Relaxed structures: La2Ni3CuAs4

In La2Ni3CuAs4, one Cu atom in 4 was replaced by Li, Pt or Au. All runs used one cell of 40 atoms, in which the atoms and the lattice relaxed.

La2Ni3CuAs4 (P-4m2), relaxed in r2SCAN:
{"group": "P-4m2", "cell": {"a": 4.273, "c": 9.475}, "sites": [["As", "1c", 0.5, 0.5, 0.5], ["As", "1d", 0, 0, 0.5], ["As", "2g", 0, 0.5, 0.8675], ["Cu", "1b", 0.5, 0.5, 0], ["La", "2g", 0, 0.5, 0.2498], ["Ni", "1a", 0, 0, 0], ["Ni", "2g", 0, 0.5, 0.6119]]}

La2Ni3CuAs4 (P-4m2), relaxed in PBEsol:
{"group": "P-4m2", "cell": {"a": 4.222, "c": 9.417}, "sites": [["As", "1c", 0.5, 0.5, 0.5], ["As", "1d", 0, 0, 0.5], ["As", "2g", 0, 0.5, 0.8678], ["Cu", "1b", 0.5, 0.5, 0], ["La", "2g", 0, 0.5, 0.2496], ["Ni", "1a", 0, 0, 0], ["Ni", "2g", 0, 0.5, 0.6145]]}

Li substituting for Cu in La2Ni3CuAs4 (P-4m2), 1 in 4, relaxed in r2SCAN:
{"group": "I-4m2", "cell": {"a": 8.553, "c": 18.968}, "sites": [["As", "2c", 0, 0.5, 0.25], ["As", "2d", 0, 0.5, 0.75], ["As", "4e", 0, 0, 0.2503], ["As", "8h", 0.25, 0.25, 0.75], ["As", "8i", 0, 0.2502, 0.566], ["As", "8i", 0, 0.2525, 0.067], ["Cu", "2b", 0, 0, 0.5], ["Cu", "4f", 0, 0.5, 0.0001], ["La", "8i", 0, 0.2502, 0.3752], ["La", "8i", 0, 0.2505, 0.8747], ["Li", "2a", 0, 0, 0], ["Ni", "8g", 0.2468, 0.2468, 0], ["Ni", "8i", 0, 0.2501, 0.6939], ["Ni", "8i", 0, 0.2506, 0.1946]]}

Li substituting for Cu in La2Ni3CuAs4 (P-4m2), 1 in 4, relaxed in PBEsol:
{"group": "I-4m2", "cell": {"a": 8.454, "c": 18.833}, "sites": [["As", "2c", 0, 0.5, 0.25], ["As", "2d", 0, 0.5, 0.75], ["As", "4e", 0, 0, 0.2503], ["As", "8h", 0.2499, 0.2501, 0.75], ["As", "8i", 0, 0.2502, 0.5658], ["As", "8i", 0, 0.2521, 0.0668], ["Cu", "2b", 0, 0, 0.5], ["Cu", "4f", 0, 0.5, 0.0002], ["La", "8i", 0, 0.2502, 0.3753], ["La", "8i", 0, 0.2504, 0.8749], ["Li", "2a", 0, 0, 0], ["Ni", "8g", 0.2474, 0.2474, 0], ["Ni", "8i", 0, 0.2502, 0.6926], ["Ni", "8i", 0, 0.2506, 0.1933]]}

Pt substituting for Cu in La2Ni3CuAs4 (P-4m2), 1 in 4, relaxed in r2SCAN:
{"group": "I-4m2", "cell": {"a": 8.56, "c": 18.992}, "sites": [["As", "2c", 0, 0.5, 0.25], ["As", "2d", 0, 0.5, 0.75], ["As", "4e", 0, 0, 0.2497], ["As", "8h", 0.2497, 0.2503, 0.75], ["As", "8i", 0, 0.2507, 0.566], ["As", "8i", 0, 0.2567, 0.0681], ["Cu", "2b", 0, 0, 0.5], ["Cu", "4f", 0, 0.5, 0.0004], ["La", "8i", 0, 0.2489, 0.3746], ["La", "8i", 0, 0.2502, 0.8746], ["Ni", "8g", 0.247, 0.247, 0], ["Ni", "8i", 0, 0.2503, 0.694], ["Ni", "8i", 0, 0.2505, 0.1944], ["Pt", "2a", 0, 0, 0]]}

Pt substituting for Cu in La2Ni3CuAs4 (P-4m2), 1 in 4, relaxed in PBEsol:
{"group": "I-4m2", "cell": {"a": 8.46, "c": 18.877}, "sites": [["As", "2c", 0, 0.5, 0.25], ["As", "2d", 0, 0.5, 0.75], ["As", "4e", 0, 0, 0.2498], ["As", "8h", 0.2497, 0.2503, 0.75], ["As", "8i", 0, 0.2506, 0.5658], ["As", "8i", 0, 0.2568, 0.0681], ["Cu", "2b", 0, 0, 0.5], ["Cu", "4f", 0, 0.5, 0.0002], ["La", "8i", 0, 0.2489, 0.3748], ["La", "8i", 0, 0.2504, 0.8744], ["Ni", "8g", 0.2472, 0.2472, 0], ["Ni", "8i", 0, 0.2502, 0.6926], ["Ni", "8i", 0, 0.2505, 0.1933], ["Pt", "2a", 0, 0, 0]]}

Au substituting for Cu in La2Ni3CuAs4 (P-4m2), 1 in 4, relaxed in r2SCAN:
{"group": "I-4m2", "cell": {"a": 8.579, "c": 19.021}, "sites": [["As", "2c", 0, 0.5, 0.25], ["As", "2d", 0, 0.5, 0.75], ["As", "4e", 0, 0, 0.2496], ["As", "8h", 0.2497, 0.2503, 0.75], ["As", "8i", 0, 0.2502, 0.5666], ["As", "8i", 0, 0.2609, 0.069], ["Au", "2a", 0, 0, 0], ["Cu", "2b", 0, 0, 0.5], ["Cu", "4f", 0, 0.5, 0.5007], ["La", "8i", 0, 0.2484, 0.3743], ["La", "8i", 0, 0.2514, 0.8739], ["Ni", "8g", 0.2465, 0.2465, 0.5], ["Ni", "8i", 0, 0.2502, 0.6944], ["Ni", "8i", 0, 0.2507, 0.1949]]}

Au substituting for Cu in La2Ni3CuAs4 (P-4m2), 1 in 4, relaxed in PBEsol:
{"group": "I-4m2", "cell": {"a": 8.476, "c": 18.906}, "sites": [["As", "2c", 0, 0.5, 0.25], ["As", "2d", 0, 0.5, 0.75], ["As", "4e", 0, 0, 0.2497], ["As", "8h", 0.2497, 0.2503, 0.75], ["As", "8i", 0, 0.2501, 0.5663], ["As", "8i", 0, 0.261, 0.0689], ["Au", "2a", 0, 0, 0], ["Cu", "2b", 0, 0, 0.5], ["Cu", "4f", 0, 0.5, 0.501], ["La", "8i", 0, 0.2483, 0.3745], ["La", "8i", 0, 0.2515, 0.8739], ["Ni", "8g", 0.2481, 0.2481, 0.5], ["Ni", "8i", 0, 0.2501, 0.693], ["Ni", "8i", 0, 0.2506, 0.1938]]}
